Relaxed structures: Mo3B2

In Mo3B2, one Mo atom in 18 (6-fold site) was replaced by Zn, As or Pd. All runs used one cell of 30 atoms, in which the atoms and the lattice relaxed.

Zn substituting for Mo (6-fold site) in Mo3B2 (P4/mbm), 1 in 18, relaxed in r2SCAN:
{"group": "Amm2", "cell": {"a": 9.461, "b": 8.445, "c": 8.518}, "sites": [["B", "2b", 0.5, 0, 0.1129], ["B", "2b", 0.5, 0, 0.889], ["B", "4c", 0.1685, 0, 0.1117], ["B", "4c", 0.1693, 0, 0.8895], ["B", "4e", 0.5, 0.1125, 0.4989], ["B", "8f", 0.1678, 0.1113, 0.4987], ["Mo", "2a", 0, 0, 0.3252], ["Mo", "4c", 0.33, 0, 0.3252], ["Mo", "4c", 0.3366, 0, 0.6744], ["Mo", "4d", 0, 0.1733, 0.0028], ["Mo", "4e", 0.5, 0.2497, 0.7508], ["Mo", "8f", 0.1674, 0.2487, 0.7494], ["Mo", "8f", 0.3331, 0.174, 0], ["Zn", "2a", 0, 0, 0.6736]]}

Zn substituting for Mo (6-fold site) in Mo3B2 (P4/mbm), 1 in 18, relaxed in PBEsol:
{"group": "Amm2", "cell": {"a": 9.401, "b": 8.407, "c": 8.482}, "sites": [["B", "2b", 0.5, 0, 0.114], ["B", "2b", 0.5, 0, 0.8885], ["B", "4c", 0.1684, 0, 0.1126], ["B", "4c", 0.1691, 0, 0.8885], ["B", "4e", 0.5, 0.1133, 0.4989], ["B", "8f", 0.1677, 0.1121, 0.4988], ["Mo", "2a", 0, 0, 0.3253], ["Mo", "4c", 0.3299, 0, 0.3257], ["Mo", "4c", 0.3367, 0, 0.674], ["Mo", "4d", 0, 0.1732, 0.0026], ["Mo", "4e", 0.5, 0.2498, 0.7509], ["Mo", "8f", 0.167, 0.2484, 0.7495], ["Mo", "8f", 0.3329, 0.1738, 0.0001], ["Zn", "2a", 0, 0, 0.6723]]}

Zn substituting for Mo (6-fold site) in Mo3B2 (P4/mbm), 1 in 18, relaxed in HSE06:
{"group": "Amm2", "cell": {"a": 9.425, "b": 8.407, "c": 8.472}, "sites": [["B", "2b", 0.5, 0, 0.1129], ["B", "2b", 0.5, 0, 0.8882], ["B", "4c", 0.1684, 0, 0.1117], ["B", "4c", 0.1702, 0, 0.8892], ["B", "4e", 0.5, 0.1128, 0.4988], ["B", "8f", 0.168, 0.1118, 0.4986], ["Mo", "2a", 0, 0, 0.3255], ["Mo", "4c", 0.3295, 0, 0.3248], ["Mo", "4c", 0.3367, 0, 0.6748], ["Mo", "4d", 0, 0.1729, 0.0032], ["Mo", "4e", 0.5, 0.2494, 0.7506], ["Mo", "8f", 0.1683, 0.2496, 0.7492], ["Mo", "8f", 0.3333, 0.174, 0], ["Zn", "2a", 0, 0, 0.6763]]}

As substituting for Mo (6-fold site) in Mo3B2 (P4/mbm), 1 in 18, relaxed in r2SCAN:
{"group": "Amm2", "cell": {"a": 9.488, "b": 8.407, "c": 8.611}, "sites": [["As", "2a", 0, 0, 0.7365], ["B", "2b", 0.5, 0, 0.1108], ["B", "2b", 0.5, 0, 0.8872], ["B", "4c", 0.1679, 0, 0.1134], ["B", "4c", 0.1765, 0, 0.8976], ["B", "4e", 0.5, 0.1125, 0.4942], ["B", "8f", 0.1667, 0.1098, 0.4968], ["Mo", "2a", 0, 0, 0.3275], ["Mo", "4c", 0.3306, 0, 0.3212], ["Mo", "4c", 0.3422, 0, 0.6659], ["Mo", "4d", 0, 0.1737, 0.0056], ["Mo", "4e", 0.5, 0.2499, 0.7492], ["Mo", "8f", 0.1653, 0.2447, 0.7473], ["Mo", "8f", 0.3343, 0.1756, 0.0001]]}

As substituting for Mo (6-fold site) in Mo3B2 (P4/mbm), 1 in 18, relaxed in PBEsol:
{"group": "Amm2", "cell": {"a": 9.429, "b": 8.373, "c": 8.556}, "sites": [["As", "2a", 0, 0, 0.7234], ["B", "2b", 0.5, 0, 0.1125], ["B", "2b", 0.5, 0, 0.8872], ["B", "4c", 0.1678, 0, 0.114], ["B", "4c", 0.1755, 0, 0.896], ["B", "4e", 0.5, 0.1133, 0.495], ["B", "8f", 0.1666, 0.1111, 0.4977], ["Mo", "2a", 0, 0, 0.3279], ["Mo", "4c", 0.3301, 0, 0.3226], ["Mo", "4c", 0.3422, 0, 0.667], ["Mo", "4d", 0, 0.1722, 0.0044], ["Mo", "4e", 0.5, 0.2497, 0.25], ["Mo", "8f", 0.1648, 0.2447, 0.7478], ["Mo", "8f", 0.3342, 0.1753, 0.0005]]}

As substituting for Mo (6-fold site) in Mo3B2 (P4/mbm), 1 in 18, relaxed in HSE06:
{"group": "Amm2", "cell": {"a": 9.446, "b": 8.375, "c": 8.544}, "sites": [["As", "2a", 0, 0, 0.7299], ["B", "2b", 0.5, 0, 0.1113], ["B", "2b", 0.5, 0, 0.8872], ["B", "4c", 0.1676, 0, 0.1134], ["B", "4c", 0.1763, 0, 0.8964], ["B", "4e", 0.5, 0.113, 0.4948], ["B", "8f", 0.1663, 0.1103, 0.4979], ["Mo", "2a", 0, 0, 0.3282], ["Mo", "4c", 0.3301, 0, 0.3213], ["Mo", "4c", 0.3423, 0, 0.6671], ["Mo", "4d", 0, 0.1725, 0.0052], ["Mo", "4e", 0.5, 0.2499, 0.2494], ["Mo", "8f", 0.1651, 0.2453, 0.7471], ["Mo", "8f", 0.3343, 0.1753, 0.0002]]}

Pd substituting for Mo (6-fold site) in Mo3B2 (P4/mbm), 1 in 18, relaxed in r2SCAN:
{"group": "Amm2", "cell": {"a": 9.434, "b": 8.488, "c": 8.54}, "sites": [["B", "2b", 0.5, 0, 0.1153], ["B", "2b", 0.5, 0, 0.8899], ["B", "4c", 0.1667, 0, 0.8906], ["B", "4c", 0.168, 0, 0.114], ["B", "4e", 0.5, 0.1125, 0.5014], ["B", "8f", 0.171, 0.1149, 0.4968], ["Mo", "2a", 0, 0, 0.3153], ["Mo", "4c", 0.3326, 0, 0.3283], ["Mo", "4c", 0.3342, 0, 0.6779], ["Mo", "4d", 0, 0.1717, 0.0027], ["Mo", "4e", 0.5, 0.2483, 0.7525], ["Mo", "8f", 0.1662, 0.2488, 0.7518], ["Mo", "8f", 0.333, 0.1728, 0.0026], ["Pd", "2a", 0, 0, 0.6399]]}

Pd substituting for Mo (6-fold site) in Mo3B2 (P4/mbm), 1 in 18, relaxed in PBEsol:
{"group": "Amm2", "cell": {"a": 9.372, "b": 8.453, "c": 8.496}, "sites": [["B", "2b", 0.5, 0, 0.116], ["B", "2b", 0.5, 0, 0.8893], ["B", "4c", 0.1661, 0, 0.8888], ["B", "4c", 0.168, 0, 0.1146], ["B", "4e", 0.5, 0.1136, 0.5014], ["B", "8f", 0.1705, 0.1153, 0.4969], ["Mo", "2a", 0, 0, 0.3168], ["Mo", "4c", 0.3327, 0, 0.3286], ["Mo", "4c", 0.3343, 0, 0.6772], ["Mo", "4d", 0, 0.1716, 0.0029], ["Mo", "4e", 0.5, 0.2484, 0.7523], ["Mo", "8f", 0.1661, 0.2489, 0.7517], ["Mo", "8f", 0.3328, 0.1725, 0.0023], ["Pd", "2a", 0, 0, 0.6428]]}

Pd substituting for Mo (6-fold site) in Mo3B2 (P4/mbm), 1 in 18, relaxed in HSE06:
{"group": "Amm2", "cell": {"a": 9.39, "b": 8.448, "c": 8.495}, "sites": [["B", "2b", 0.5, 0, 0.1158], ["B", "2b", 0.5, 0, 0.8892], ["B", "4c", 0.1665, 0, 0.8901], ["B", "4c", 0.1682, 0, 0.1141], ["B", "4e", 0.5, 0.1131, 0.5016], ["B", "8f", 0.1711, 0.1156, 0.4969], ["Mo", "2a", 0, 0, 0.3137], ["Mo", "4c", 0.3323, 0, 0.3286], ["Mo", "4c", 0.3338, 0, 0.6789], ["Mo", "4d", 0, 0.1717, 0.0026], ["Mo", "4e", 0.5, 0.248, 0.7526], ["Mo", "8f", 0.1666, 0.2494, 0.7517], ["Mo", "8f", 0.333, 0.1727, 0.0026], ["Pd", "2a", 0, 0, 0.6393]]}
